Relaxed structures: CsAg2I3

One point defect at a time was put into CsAg2I3: I-on-Ag antisite; Cs interstitial; Cu interstitial. The perfect cell has 24 atoms. Its lattice was held, and the atoms relaxed.

A neutral I-on-Ag antisite in CsAg2I3 (Cmcm), 24-atom cell, relaxed in PBEsol:
24
Lattice="5.6606 -6.9787 5.851 5.6606 6.9787 5.851 -5.6606 -6.9787 5.851" pbc="T T T"
Ag 2.014 0.03 2.911
I -2.278 -5.058 4.373
I 0.137 -1.612 4.45
I 3.379 1.96 4.367
Ag -3.726 -6.979 5.851
I 2.173 -6.979 5.851
Ag 2.107 0 5.851
Cs 5.67 2.858 7.151
I 5.682 -5.448 7.339
Cs 0.009 -4.053 7.344
I 3.379 -1.96 7.335
I 2.448 -9.175 7.751
Ag 2.014 -0.03 8.791
Ag 3.887 -6.989 8.866
I 8.109 2.196 9.802
I 2.347 -5.12 10.22
Cs 5.67 -2.926 10.21
I 0.022 -1.531 10.214
Cs 0.01 -9.836 10.402
Ag 3.802 -6.979 11.702
I 5.798 -5.367 13.104
I 2.347 -8.837 13.184
I 3.383 -1.92 13.18
Ag 3.887 -6.968 14.538

A neutral Cs interstitial in CsAg2I3 (Cmcm), 24-atom cell, relaxed in PBEsol:
25
Lattice="5.6606 -6.9787 5.851 5.6606 6.9787 5.851 -5.6606 -6.9787 5.851" pbc="T T T"
Ag 2.05 0.03 2.875
I 3.476 2.062 4.143
I 0 -1.447 4.175
I -2.185 -4.917 4.633
I 2.181 -4.934 4.62
Ag 1.977 0.208 5.722
Ag 3.604 -6.96 5.9
Ag -3.611 -6.949 5.902
Cs -0.005 -6.561 7.314
I 5.652 -5.362 7.314
Cs 0.033 -2.939 7.314
I 3.581 -1.449 7.314
Cs 5.653 2.251 7.314
Ag 3.604 -6.96 8.727
Ag 1.977 0.208 8.906
I 2.181 -4.934 10.007
Cs 5.657 -3.014 10.173
Cs -0.003 -9.993 10.305
I 0 -1.447 10.453
Ag 3.682 -6.79 11.58
I 2.112 -8.479 13.165
I 5.657 -5.373 13.165
I 3.191 -2.164 13.165
I 8.12 -2.168 13.165
Ag 3.682 -6.79 14.75

A neutral Cu interstitial in CsAg2I3 (Cmcm), 24-atom cell, relaxed in PBEsol:
25
Lattice="5.6606 -6.9787 5.851 5.6606 6.9787 5.851 -5.6606 -6.9787 5.851" pbc="T T T"
Ag 2.072 -0.205 2.885
I 3.37 2.126 4.337
I 0.18 -1.631 4.373
Ag 2.012 0.185 5.722
Ag 4.011 -6.971 5.914
Ag -3.169 -6.56 6.131
I 3.468 -1.698 7.126
Cs 5.96 3.013 7.189
Cs 0.375 -4.133 7.378
I 5.149 -4.966 7.698
Cu -3.602 -4.728 7.942
Ag 2.083 0.257 8.566
Ag 3.779 -7.172 8.809
I 3.718 1.917 10.026
Cs 5.821 -1.677 10.127
I 8.023 1.596 10.132
Cs 0.267 -9.909 10.202
I 1.616 -6.167 10.333
I 0.45 -1.293 10.348
Ag 3.858 -7.036 11.685
I 5.631 -5.328 13.008
I 8.265 -2.086 12.999
I 3.616 -2.043 13.115
I 2.642 -9.213 13.152
Ag 3.993 -7.192 14.606
